Crystal record: BaLa3Te4 (Cmmm)

This crystal was derived from SrLa3Te4 (Cmmm) by replacing Sr by Ba.

r2SCAN: meta-GGA DFT (VASP), gave the structure
PBEsol: plane-wave DFT (VASP), relaxed for itself
PET-MAD-S 1.6: machine-learned potential, relaxed for itself

Computing times, on virtual CPUs of a shared Intel Xeon server
Method | k-points | One run
r2SCAN (VASP) | 5×5×8 | 4 min on 12 CPUs
PBEsol (VASP) | 5×5×8 | 5.7 min on 2 CPUs
PET-MAD-S 1.6 | n/a | under 1 s on 1 CPU
One run is the wall time to compute the 8-atom cell from scratch, at fixed geometry with those k-points, plus any analysis of its bands, orbitals and charges, which differs between methods.

The density of states is a broadened average over interpolated bands, and can be 20% or more from the value at the Fermi level itself.

The crystal is orthorhombic (Cmmm). Its primitive cell in extended XYZ format, in Å:
8
Lattice="4.6939 -6.6093 0 4.6939 6.6093 0 0 0 4.6563" pbc="T T T"
Ba 0 0 0
Te 2.458 0 2.328
Te 6.929 0 2.328
Te 4.694 -3.231 0
Te 4.694 3.231 0
La 4.694 0 0
La 2.347 3.305 2.328
La 2.347 -3.305 2.328

At 0 K, PET-MAD-S 1.6 finds it unstable, with imaginary vibration at the zone centre (down to 69i cm⁻¹).

Formation energy (eV/atom): r2SCAN gives −1.877, PBEsol gives −1.618, PET-MAD-S 1.6 gives −1.878
Volume per atom (Å³): r2SCAN gives 36.11, PBEsol gives 34.37, PET-MAD-S 1.6 gives 35.75
Bulk modulus (GPa): PET-MAD-S 1.6 gives 48
Density of states at E_F (states/eV per atom): r2SCAN gives 0.60, PBEsol gives 0.59

It has no band gap in r2SCAN, and the states at the Fermi level are mainly La d and La f.